Tetragonal Na2CuAsTe4 from first principles

This crystal was modelled from Li2CuAsS4 (I-42m) by replacing Li by Na, then replacing S by Te.

Method
The geometry is from r2SCAN (our DFT code, 500 eV cutoff) under symmetry constraints. Values from PBEsol (our DFT code), the machine-learned potential MACE-MPA-0 and WC (GPAW) follow a separate relaxation.

Computing times, on virtual CPUs of a shared AMD EPYC server
Method | k-points | One run
r2SCAN (our DFT code) | 9×9×9 | 3.6 min on 1 CPU
PBEsol (our DFT code) | 9×9×9 | 2 min on 1 CPU
WC (GPAW) | 9×9×9 | not given
r2SCAN+SOC (our DFT code) | 9×9×9 | 2.3 min on 6 CPUs
v2-sregTM (VASP) | 9×9×9 | not given
HISS (our DFT code) | 9×9×9 | 1.8 min on 16 CPUs
MACE-MPA-0 | n/a | under 1 s on 1 CPU
One run is the wall time to compute the 8-atom cell from scratch, at fixed geometry with those k-points, plus any analysis of its bands, orbitals and charges, which differs between methods.

A machine-learned potential finds that this structure, once disturbed, distorts and gains at least 77 meV per atom. The density of states is a broadened average over interpolated bands, and can be 20% or more from the value at the Fermi level itself.

Properties
Property | r2SCAN | PBEsol | MACE-MPA-0 | WC
Formation energy (eV/atom) | −0.298 | −0.165 | −0.257 | −0.170
Volume per atom (Å³) | 33.51 | 32.75 | 34.22 | 32.81
Density of states at E_F (states/eV per atom) | 0.49 | 0.68 | n/a | 0.68
Highest phonon at Γ (cm⁻¹) | 205 | 202 | 183 | n/a

It has no band gap in r2SCAN, and the states at the Fermi level are mainly Te p.

Stability
At 0 K, r2SCAN finds no imaginary vibration at the zone centre, though PBEsol finds a vibration that is very soft or unstable.

Structure
The crystal is tetragonal (I-42m). Its primitive cell in POSCAR format:
Na2CuAsTe4
1.0
-3.0091 3.0091 7.4017
3.0091 -3.0091 7.4017
3.0091 3.0091 -7.4017
Na Te Cu As
2 4 1 1
Direct
0.25 0.75 0.5
0.75 0.25 0.5
0.1449 0.6516 0
0.3484 0.3484 0.4934
0.6516 0.1449 0
0.8551 0.8551 0.5066
0 0 0
0.5 0.5 0